Relaxed structures: In5P2Sb3

In In5P2Sb3, a fraction x of the In atoms was replaced by Ga. Every composition used one cell of 10 atoms with 5 of these sites, and the atoms and the lattice relaxed.

In4GaP2Sb3 (Cm), relaxed in r2SCAN (VASP):
{"group": "Cm", "cell": {"a": 22.859, "b": 4.38, "c": 6.196, "beta": 105.62}, "sites": [["Ga", "2a", 0.1002, 0, 0.1227], ["In", "2a", 0.0032, 0.5, 0.4807], ["In", "2a", 0.1863, 0.5, 0.6679], ["In", "2a", 0.3082, 0, 0.2924], ["In", "2a", 0.4018, 0.5, 0.9296], ["P", "2a", 0.096, 0.5, 0.3177], ["P", "2a", 0.4045, 0, 0.1585], ["Sb", "2a", 0.0053, 0, 0.7644], ["Sb", "2a", 0.1955, 0, 0.9565], ["Sb", "2a", 0.299, 0.5, 0.5595]]}

In4GaP2Sb3 (Cm), relaxed in PBEsol (VASP):
{"group": "Cm", "cell": {"a": 22.739, "b": 4.363, "c": 6.157, "beta": 105.59}, "sites": [["Ga", "2a", 0.3997, 0.5, 0.8761], ["In", "2a", 0.0983, 0, 0.0707], ["In", "2a", 0.1915, 0.5, 0.7071], ["In", "2a", 0.3142, 0, 0.3321], ["In", "2a", 0.4968, 0, 0.5193], ["P", "2a", 0.0953, 0.5, 0.8421], ["P", "2a", 0.4041, 0, 0.6835], ["Sb", "2a", 0.2014, 0, 0.4405], ["Sb", "2a", 0.3042, 0.5, 0.0429], ["Sb", "2a", 0.4946, 0.5, 0.2357]]}

In4GaP2Sb3 (Cm), relaxed in LDA (SIESTA):
{"group": "Cm", "cell": {"a": 22.619, "b": 4.343, "c": 6.124, "beta": 105.58}, "sites": [["Ga", "2a", 0.3997, 0.5, 0.8763], ["In", "2a", 0.0982, 0, 0.0715], ["In", "2a", 0.1919, 0.5, 0.7074], ["In", "2a", 0.3137, 0, 0.3313], ["In", "2a", 0.4969, 0, 0.5184], ["P", "2a", 0.0954, 0.5, 0.8423], ["P", "2a", 0.404, 0, 0.6828], ["Sb", "2a", 0.2012, 0, 0.4407], ["Sb", "2a", 0.3043, 0.5, 0.0434], ["Sb", "2a", 0.4946, 0.5, 0.2359]]}

In2Ga3P2Sb3 (Imm2), relaxed in r2SCAN (VASP):
{"group": "Imm2", "cell": {"a": 4.283, "b": 21.099, "c": 6.045}, "sites": [["Ga", "2a", 0, 0, 0.0177], ["Ga", "4d", 0, 0.1897, 0.0172], ["In", "4d", 0, 0.397, 0.9702], ["P", "4d", 0, 0.0955, 0.2311], ["Sb", "2b", 0, 0.5, 0.2638], ["Sb", "4d", 0, 0.2941, 0.2657]]}

In2Ga3P2Sb3 (Imm2), relaxed in PBEsol (VASP):
{"group": "Imm2", "cell": {"a": 4.271, "b": 21.019, "c": 6.013}, "sites": [["Ga", "2b", 0, 0.5, 0.0178], ["Ga", "4d", 0, 0.3108, 0.0163], ["In", "4d", 0, 0.1033, 0.9703], ["P", "4d", 0, 0.4047, 0.2322], ["Sb", "2a", 0, 0, 0.2636], ["Sb", "4d", 0, 0.2063, 0.2655]]}

In2Ga3P2Sb3 (Imm2), relaxed in LDA (SIESTA):
{"group": "Imm2", "cell": {"a": 4.25, "b": 20.926, "c": 5.983}, "sites": [["Ga", "2a", 0, 0, 0.0171], ["Ga", "4d", 0, 0.1895, 0.016], ["In", "4d", 0, 0.3968, 0.9712], ["P", "4d", 0, 0.0955, 0.2325], ["Sb", "2b", 0, 0.5, 0.2632], ["Sb", "4d", 0, 0.2938, 0.2652]]}

InGa4P2Sb3 (Imm2), relaxed in PBEsol (VASP):
{"group": "Imm2", "cell": {"a": 4.182, "b": 20.971, "c": 5.922}, "sites": [["Ga", "4d", 0, 0.1041, 0.9709], ["Ga", "4d", 0, 0.3082, 0.0203], ["In", "2b", 0, 0.5, 0.0211], ["P", "4d", 0, 0.398, 0.2588], ["Sb", "2a", 0, 0, 0.2176], ["Sb", "4d", 0, 0.2006, 0.2556]]}

InGa4P2Sb3 (Imm2), relaxed in LDA (SIESTA):
{"group": "Imm2", "cell": {"a": 4.169, "b": 20.879, "c": 5.893}, "sites": [["Ga", "4d", 0, 0.1041, 0.9715], ["Ga", "4d", 0, 0.3079, 0.0198], ["In", "2b", 0, 0.5, 0.0203], ["P", "4d", 0, 0.3979, 0.2587], ["Sb", "2a", 0, 0, 0.2182], ["Sb", "4d", 0, 0.2005, 0.2558]]}

Ga5P2Sb3 (Imm2), relaxed in LDA (SIESTA):
{"group": "Imm2", "cell": {"a": 4.123, "b": 20.514, "c": 5.798}, "sites": [["Ga", "2b", 0, 0.5, 0.978], ["Ga", "4d", 0, 0.1004, 0.029], ["Ga", "4d", 0, 0.3112, 0.9827], ["P", "4d", 0, 0.4045, 0.7477], ["Sb", "2a", 0, 0, 0.7505], ["Sb", "4d", 0, 0.2007, 0.7513]]}
